Relaxed structures: Ca4PdN2

The amount of As in Ca4PdN2 was varied, by putting it in place of one N atom in cells of 28 and 14 atoms. In each cell the atoms and the lattice relaxed.

Ca4PdN2 (Cmcm), relaxed in PBEsol:
{"group": "Cmcm", "cell": {"a": 3.633, "b": 11.989, "c": 12.248}, "sites": [["Ca", "4a", 0, 0, 0], ["Ca", "4c", 0, 0.4385, 0.75], ["Ca", "8f", 0, 0.2621, 0.1002], ["N", "8f", 0, 0.3641, 0.5693], ["Pd", "4c", 0, 0.1217, 0.75]]}

Ca4PdN2 (Cmcm), relaxed in r2SCAN+D3(BJ)-ATM:
{"group": "Cmcm", "cell": {"a": 3.651, "b": 12.036, "c": 12.262}, "sites": [["Ca", "4a", 0, 0, 0], ["Ca", "4c", 0, 0.4396, 0.75], ["Ca", "8f", 0, 0.2617, 0.1001], ["N", "8f", 0, 0.3641, 0.5697], ["Pd", "4c", 0, 0.1224, 0.75]]}

Ca4PdN2 (Cmcm), relaxed in HSE12:
{"group": "Cmcm", "cell": {"a": 3.684, "b": 12.111, "c": 12.343}, "sites": [["Ca", "4a", 0, 0, 0], ["Ca", "4c", 0, 0.4381, 0.75], ["Ca", "8f", 0, 0.2609, 0.099], ["N", "8f", 0, 0.3632, 0.5702], ["Pd", "4c", 0, 0.1221, 0.75]]}

As substituting for N in Ca4PdN2 (Cmcm), 12.5% As, relaxed in r2SCAN:
28
Lattice="-1.8801 6.1071 0.1105 7.4753 -0.014 -0.0269 3.7823 -0.2196 -12.5413" pbc="T T T"
N 7.526 4.096 -11.879
Ca 9.143 2.471 -11.359
Ca 5.9 2.307 -11.28
As 3.843 4.194 -11.121
Pd 3.561 1.571 -9.44
Ca 7.503 5.071 -9.431
Pd 7.774 1.363 -9.15
Ca 3.686 5.658 -8.809
Ca 5.549 2.942 -7.509
Ca 1.948 2.955 -7.413
N 7.472 4.372 -7.106
N 3.753 4.467 -6.856
Ca 7.54 -0.051 -6.229
Ca 3.642 -0.004 -6.235
N 5.599 1.637 -5.402
N 1.879 1.627 -5.336
Ca 7.463 3.101 -5.053
Ca 3.764 3.15 -4.921
Ca 5.621 0.604 -3.261
Ca 1.874 0.672 -3.148
Pd 1.769 4.543 -3.096
Pd 5.71 4.539 -3.093
Ca 3.726 3.1 -1.375
Ca 0.015 2.999 -1.263
N 5.599 1.517 -0.97
N 1.882 1.587 -0.948
Ca 2.052 5.931 -0.17
Ca 5.448 6.027 -0.03

As substituting for N in Ca4PdN2 (Cmcm), 12.5% As, relaxed in PBEsol (doubtful: the result may have an error that comes from the set-up or the analysis):
28
Lattice="-1.8592 6.0377 0.1263 7.3952 -0.0132 -0.0161 3.7238 -0.2558 -12.4869" pbc="T T T"
N 7.412 3.995 -11.843
Ca 8.996 2.364 -11.322
Ca 5.833 2.216 -11.214
As 3.765 4.053 -10.967
Pd 3.517 1.641 -9.442
Ca 7.437 4.979 -9.372
Pd 7.704 1.319 -9.082
Ca 3.628 5.604 -8.729
Ca 5.481 2.904 -7.477
Ca 1.932 2.914 -7.376
N 7.391 4.32 -7.063
N 3.71 4.424 -6.792
Ca 7.461 -0.057 -6.201
Ca 3.604 -0.009 -6.188
N 5.527 1.6 -5.376
N 1.857 1.601 -5.31
Ca 7.373 3.057 -5.019
Ca 3.722 3.114 -4.875
Ca 5.559 0.578 -3.242
Ca 1.843 0.681 -3.132
Pd 1.702 4.476 -3.064
Pd 5.684 4.472 -3.048
Ca 3.676 3.054 -1.378
Ca 0.011 2.945 -1.229
N 5.532 1.471 -0.966
N 1.86 1.526 -0.912
Ca 2.002 5.836 -0.161
Ca 5.392 5.931 -0.014

As substituting for N in Ca4PdN2 (Cmcm), 12.5% As, relaxed in r2SCAN+D3(BJ)-ATM:
28
Lattice="-1.8688 6.0797 0.1102 7.4335 -0.0129 -0.0262 3.7603 -0.219 -12.4752" pbc="T T T"
N 7.481 4.079 -11.817
Ca 9.088 2.454 -11.304
Ca 5.87 2.288 -11.211
As 3.822 4.169 -11.041
Pd 3.535 1.572 -9.394
Ca 7.465 5.04 -9.395
Pd 7.744 1.353 -9.096
Ca 3.664 5.647 -8.755
Ca 5.515 2.933 -7.481
Ca 1.939 2.949 -7.376
N 7.428 4.361 -7.07
N 3.732 4.455 -6.813
Ca 3.62 0 -6.205
Ca 7.498 -0.047 -6.197
N 5.566 1.625 -5.381
N 1.868 1.622 -5.306
Ca 7.418 3.091 -5.026
Ca 3.745 3.138 -4.888
Ca 5.59 0.595 -3.247
Ca 1.862 0.67 -3.131
Pd 1.751 4.519 -3.082
Pd 5.686 4.516 -3.07
Ca 3.703 3.088 -1.373
Ca 0.019 2.986 -1.252
N 5.569 1.51 -0.972
N 1.874 1.565 -0.933
Ca 2.03 5.906 -0.17
Ca 5.425 6 -0.029

As substituting for N in Ca4PdN2 (Cmcm), 12.5% As, relaxed in HSE06 (doubtful: the result may have an error that comes from the set-up or the analysis):
28
Lattice="-1.89 6.1112 0.1195 7.5114 -0.015 -0.0253 3.7976 -0.2383 -12.6216" pbc="T T T"
N 7.557 4.075 -11.962
Ca 5.941 2.297 -11.377
Ca 9.166 2.449 -11.44
As 3.851 4.145 -11.165
Pd 3.627 1.678 -9.555
Ca 7.546 5.067 -9.456
Pd 7.778 1.354 -9.206
Ca 3.681 5.629 -8.85
Ca 1.961 2.937 -7.452
Ca 5.581 2.942 -7.534
N 7.52 4.359 -7.15
N 3.774 4.456 -6.894
Ca 7.556 -0.06 -6.257
Ca 3.647 -0.02 -6.265
N 1.891 1.618 -5.365
N 5.635 1.634 -5.414
Ca 7.507 3.086 -5.094
Ca 3.782 3.135 -4.963
Ca 5.645 0.617 -3.273
Ca 1.88 0.686 -3.165
Pd 1.77 4.532 -3.107
Pd 5.74 4.527 -3.11
Ca 3.745 3.087 -1.378
Ca 0.009 2.979 -1.249
N 5.62 1.508 -0.967
N 1.893 1.587 -0.962
Ca 2.066 5.92 -0.155
Ca 5.457 6.016 -0.01

As substituting for N in Ca4PdN2 (Cmcm), 12.5% As, relaxed in HSE12 (doubtful: the result may have an error that comes from the set-up or the analysis):
28
Lattice="-1.8886 6.1056 0.1202 7.5101 -0.0137 -0.0262 3.7985 -0.2386 -12.6115" pbc="T T T"
N 7.558 4.073 -11.952
Ca 5.946 2.299 -11.372
Ca 9.164 2.447 -11.432
As 3.852 4.136 -11.155
Pd 3.637 1.707 -9.558
Ca 7.547 5.065 -9.446
Pd 7.776 1.355 -9.199
Ca 3.678 5.625 -8.843
Ca 5.581 2.942 -7.525
Ca 1.964 2.933 -7.444
N 7.522 4.354 -7.144
N 3.774 4.451 -6.889
Ca 7.55 -0.06 -6.25
Ca 3.643 -0.022 -6.262
N 1.892 1.617 -5.358
N 5.637 1.634 -5.406
Ca 7.508 3.082 -5.093
Ca 3.783 3.128 -4.961
Ca 5.643 0.615 -3.269
Ca 1.879 0.683 -3.162
Pd 1.77 4.521 -3.104
Pd 5.741 4.517 -3.108
Ca 3.746 3.084 -1.377
Ca 0.01 2.971 -1.244
N 5.619 1.508 -0.967
N 1.896 1.587 -0.965
Ca 2.066 5.916 -0.153
Ca 5.454 6.01 -0.006

As substituting for N in Ca4PdN2 (Cmcm), 25% As, relaxed in r2SCAN:
14
Lattice="3.7025 0 0 1.8512 6.1746 0.0685 0 0.141 13.0952" pbc="T T T"
As 3.702 4.498 1.125
Ca 1.851 2.273 1.313
Pd 3.702 1.726 3.541
Ca 3.702 5.652 3.766
Ca 1.851 3.149 5.389
N 3.702 4.675 5.867
Ca 3.702 0.191 6.621
N 1.851 1.851 7.468
Ca 3.702 3.372 7.889
Ca 1.851 0.909 9.64
Pd 1.851 4.813 9.833
Ca 3.702 3.212 11.641
N 1.851 1.682 12.025
Ca 1.851 6.276 12.576

As substituting for N in Ca4PdN2 (Cmcm), 25% As, relaxed in PBEsol:
14
Lattice="3.6585 0 0 1.8293 6.0979 0.0726 0 0.1486 13.0498" pbc="T T T"
As 3.659 4.436 1.142
Ca 1.829 2.202 1.304
Pd 3.659 1.738 3.513
Ca 3.659 5.586 3.765
Ca 1.829 3.116 5.369
N 3.659 4.638 5.859
Ca 3.659 0.202 6.598
N 1.829 1.836 7.44
Ca 3.659 3.35 7.87
Ca 1.829 0.917 9.604
Pd 1.829 4.755 9.812
Ca 3.659 3.181 11.606
N 1.829 1.654 11.981
Ca 1.829 6.187 12.518

As substituting for N in Ca4PdN2 (Cmcm), 25% As, relaxed in r2SCAN+D3(BJ)-ATM:
14
Lattice="3.6832 0 0 1.8416 6.1328 0.0692 0 0.1421 13.0456" pbc="T T T"
As 3.683 4.462 1.131
Ca 1.842 2.238 1.306
Pd 3.683 1.738 3.522
Ca 3.683 5.622 3.754
Ca 1.842 3.131 5.367
N 3.683 4.653 5.849
Ca 3.683 0.195 6.595
N 1.842 1.839 7.439
Ca 3.683 3.355 7.864
Ca 1.842 0.905 9.603
Pd 1.842 4.775 9.797
Ca 3.683 3.192 11.596
N 1.842 1.666 11.978
Ca 1.842 6.225 12.526
